Ta2Te3Se (P-3m1)

This crystal was built from TaSe2 (P-3m1) by replacing 75% of the Se by Te in an ordered pattern.

The geometry is from r2SCAN+D3(BJ) (500 eV cutoff) under symmetry constraints. Values from the hybrid HSE06+D3(BJ) and rVV10 follow a separate relaxation.

Computing times, on virtual CPUs of a shared AMD EPYC server
Method | k-points | One run
r2SCAN+D3(BJ) | 5×5×5 | 80 s on 1 CPU
rVV10 | 5×5×5 | 66 s on 1 CPU
r2SCAN | 5×5×5 | 54 s on 1 CPU
HSEsol | 5×5×5 | 73 s on 8 CPUs
HSE06+D3(BJ) | 5×5×5 | 63 s on 8 CPUs
One run is the wall time to compute the 12-atom cell from scratch, at fixed geometry with those k-points, plus any analysis of its bands, orbitals and charges, which differs between methods.

HSE06+D3(BJ): In tests on layered crystals, this functional made a layer's own lattice about 1% too small, and put the layers about 3% too close. HSE06+D3(BJ) tends to make a metal's bands too wide and its moments too large, so a GGA is often nearer to measurement. The density of states is a broadened average over interpolated bands, and can be 20% or more from the value at the Fermi level itself.

The crystal is trigonal (P-3m1). Its primitive cell in extended XYZ format, in Å:
12
Lattice="0 0 6.8592 7.2586 0 0 3.6293 6.2861 0" pbc="T T T"
Te 7.251 2.091 1.835
Te 9.073 5.247 1.835
Te 3.636 2.091 1.835
Te 1.815 1.039 5.025
Te 3.636 4.195 5.025
Te 7.251 4.195 5.025
Se 5.444 5.238 1.54
Se 5.444 1.048 5.319
Ta 0 0 0
Ta 1.815 3.143 0
Ta 3.629 0 0
Ta 5.444 3.143 0

Formation energy (eV/atom): r2SCAN+D3(BJ) gives −0.507, HSE06+D3(BJ) gives −0.526, rVV10 gives −0.345
Volume per atom (Å³): r2SCAN+D3(BJ) gives 26.08, HSE06+D3(BJ) gives 23.47, rVV10 gives 26.99
Bulk modulus (GPa): rVV10 gives 36
Density of states within 0.4 eV of E_F (states/eV per atom): r2SCAN+D3(BJ) gives 0.51, HSE06+D3(BJ) gives 0.44, rVV10 gives 0.57
Shear modulus (GPa): rVV10 gives 22

It has no band gap in r2SCAN+D3(BJ), and the states at the Fermi level are mainly Ta d. It has none in HSEsol or HSE06+D3(BJ) either.

At 0 K, r2SCAN+D3(BJ) finds no imaginary vibration at the zone centre. Its r2SCAN+D3(BJ) energy of mixing from TaSe2 and TaTe2 in the P-3m1 structure is +8 meV/atom.